Relaxed structures: Fe2Pt3Co3

One point defect at a time was put into Fe2Pt3Co3: Co vacancy (next to 4 Co, 4 Fe and 4 Pt); Fe-on-Co antisite (next to 4 Co, 4 Fe and 4 Pt). The perfect cell has 32 atoms. Its lattice was held, and the atoms relaxed.

A neutral Co vacancy (next to 4 Co, 4 Fe and 4 Pt) in Fe2Pt3Co3 (P-4m2), 32-atom cell, spin-polarized, relaxed in PBE (VASP):
{"group": "I-4m2", "cell": {"a": 7.485, "c": 14.975}, "sites": [["Co", "2b", 0, 0, 0.5], ["Co", "4f", 0, 0.5, 0.5004], ["Co", "8i", 0, 0.2506, 0.8803], ["Co", "8i", 0, 0.2518, 0.379], ["Fe", "8g", 0.2469, 0.2469, 0.5], ["Fe", "8h", 0.2495, 0.2505, 0.25], ["Pt", "2c", 0, 0.5, 0.25], ["Pt", "2d", 0, 0.5, 0.75], ["Pt", "4e", 0, 0, 0.2478], ["Pt", "8i", 0, 0.2446, 0.1158], ["Pt", "8i", 0, 0.2482, 0.6204]]}

A neutral Fe-on-Co antisite (next to 4 Co, 4 Fe and 4 Pt) in Fe2Pt3Co3 (P-4m2), 32-atom cell, spin-polarized, relaxed in PBE (VASP):
{"group": "I-4m2", "cell": {"a": 7.485, "c": 14.975}, "sites": [["Co", "2b", 0, 0, 0.5], ["Co", "4f", 0, 0.5, 0.5009], ["Co", "8i", 0, 0.2502, 0.3793], ["Co", "8i", 0, 0.2516, 0.8801], ["Fe", "2a", 0, 0, 0], ["Fe", "8g", 0.2456, 0.2456, 0.5], ["Fe", "8h", 0.2495, 0.2505, 0.25], ["Pt", "2c", 0, 0.5, 0.25], ["Pt", "2d", 0, 0.5, 0.75], ["Pt", "4e", 0, 0, 0.2487], ["Pt", "8i", 0, 0.249, 0.6205], ["Pt", "8i", 0, 0.2508, 0.1188]]}
